Relaxed structures: V6FeIr

One point defect at a time was put into V6FeIr: Fe-on-V antisite; Ir-on-Fe antisite; N interstitial. The perfect cell has 32 atoms. Its lattice was held, and the atoms relaxed.

A neutral Fe-on-V antisite in V6FeIr (Pm-3), 32-atom cell, spin-polarized, relaxed in r2SCAN (doubtful):
{"group": "Imm2", "cell": {"a": 9.383, "b": 9.383, "c": 9.383}, "sites": [["Fe", "2b", 0, 0.5, 0.6227], ["Fe", "4d", 0, 0.2504, 0.9995], ["Fe", "4d", 0, 0.2505, 0.4996], ["Ir", "4c", 0.2488, 0.5, 0.7504], ["Ir", "4c", 0.2495, 0.5, 0.2508], ["V", "2a", 0, 0, 0.1226], ["V", "2a", 0, 0, 0.3776], ["V", "2a", 0, 0, 0.6235], ["V", "2a", 0, 0, 0.8779], ["V", "2b", 0, 0.5, 0.1226], ["V", "2b", 0, 0.5, 0.379], ["V", "2b", 0, 0.5, 0.8772], ["V", "8e", 0.123, 0.2501, 0.2485], ["V", "8e", 0.1232, 0.2508, 0.7498], ["V", "8e", 0.2483, 0.3726, 0.0006], ["V", "8e", 0.2499, 0.3722, 0.5003]]}

A neutral Fe-on-V antisite in V6FeIr (Pm-3), 32-atom cell, spin-polarized, relaxed in PBEsol:
{"group": "Imm2", "cell": {"a": 9.332, "b": 9.332, "c": 9.332}, "sites": [["Fe", "2b", 0, 0.5, 0.6223], ["Fe", "4d", 0, 0.2508, 0.4992], ["Fe", "4d", 0, 0.2511, 0.9996], ["Ir", "4c", 0.2484, 0.5, 0.7499], ["Ir", "4c", 0.2493, 0.5, 0.2505], ["V", "2a", 0, 0, 0.122], ["V", "2a", 0, 0, 0.3774], ["V", "2a", 0, 0, 0.6226], ["V", "2a", 0, 0, 0.8778], ["V", "2b", 0, 0.5, 0.1223], ["V", "2b", 0, 0.5, 0.3827], ["V", "2b", 0, 0.5, 0.8741], ["V", "8e", 0.1223, 0.2503, 0.2496], ["V", "8e", 0.1227, 0.2513, 0.7501], ["V", "8e", 0.2481, 0.3719, 0.5001], ["V", "8e", 0.2492, 0.3725, 0.0003]]}

A neutral Ir-on-Fe antisite in V6FeIr (Pm-3), 32-atom cell, relaxed in r2SCAN:
{"group": "Im-3", "cell": {"a": 9.383}, "sites": [["Fe", "6b", 0, 0, 0.5], ["Ir", "2a", 0, 0, 0], ["Ir", "8c", 0.25, 0.25, 0.25], ["V", "24g", 0, 0.2502, 0.3772], ["V", "24g", 0, 0.2543, 0.1234]]}

A neutral Ir-on-Fe antisite in V6FeIr (Pm-3), 32-atom cell, relaxed in PBEsol:
{"group": "Im-3", "cell": {"a": 9.332}, "sites": [["Fe", "6b", 0, 0, 0.5], ["Ir", "2a", 0, 0, 0], ["Ir", "8c", 0.25, 0.25, 0.25], ["V", "24g", 0, 0.2501, 0.3774], ["V", "24g", 0, 0.2543, 0.1235]]}

A neutral N interstitial in V6FeIr (Pm-3), 32-atom cell, relaxed in r2SCAN:
33
Lattice="4.6916 -4.6916 4.6916 4.6916 4.6916 -4.6916 4.6916 4.6916 4.6916" pbc="T T T"
Ir 2.396 2.383 -2.36
V 5.88 4.686 -2.386
V 4.747 2.361 -1.204
Fe 0.047 0.022 -0.023
Fe 4.748 0.027 0.009
V 2.412 1.161 -0.02
V 7.082 1.162 -0.014
V 7.072 3.559 -0.036
Fe 4.735 4.722 -0.035
V 7.013 5.873 -0.017
Fe 9.274 4.423 0.179
V 4.749 2.421 1.05
V 9.409 7.013 1.068
V 9.443 2.277 1.152
V 3.565 0.027 2.314
V 8.273 0.009 2.332
Ir 2.387 2.355 2.329
Ir 7.128 2.417 2.282
V 5.892 4.759 2.296
V 5.882 0.079 2.382
V 8.277 4.717 2.355
V 10.576 4.681 2.4
V 4.692 2.616 3.375
V 4.734 -2.354 3.535
V 9.434 2.342 3.534
N 5.335 1.063 4.056
V 7.132 -1.186 4.682
V 7.126 1.185 4.664
V 7.13 3.597 4.669
V 11.756 3.57 4.695
V 9.433 2.394 5.839
V 8.259 0.059 7.007
Ir 7.069 2.359 7.003

A neutral N interstitial in V6FeIr (Pm-3), 32-atom cell, relaxed in PBEsol:
33
Lattice="4.6658 -4.6658 4.6658 4.6658 4.6658 -4.6658 4.6658 4.6658 4.6658" pbc="T T T"
V 5.84 4.661 -2.372
Ir 2.384 2.369 -2.35
V 4.718 2.345 -1.197
Fe 4.717 0.024 0.004
V 2.387 1.152 -0.026
V 7.039 1.152 -0.013
V 7.019 3.538 -0.036
Fe 4.716 4.688 -0.034
V 6.984 5.838 -0.021
Fe 9.211 4.416 0.149
V 4.715 2.39 1.045
V 9.383 2.272 1.139
V 9.368 6.969 1.055
V 3.532 0.022 2.291
V 8.227 0.008 2.318
Ir 2.362 2.342 2.307
Ir 7.082 2.401 2.271
V 5.855 4.727 2.286
V 8.228 4.694 2.34
V 5.839 0.087 2.393
V 10.515 4.659 2.381
V 4.648 2.589 3.357
V 4.704 -2.334 3.513
V 9.385 2.339 3.511
N 5.372 1.084 4.072
V 7.094 3.577 4.642
Fe 4.709 4.685 4.645
V 7.082 -1.179 4.655
V 7.14 1.182 4.657
V 11.689 3.55 4.668
V 9.392 2.384 5.806
V 8.215 0.051 6.971
Ir 7.032 2.344 6.971
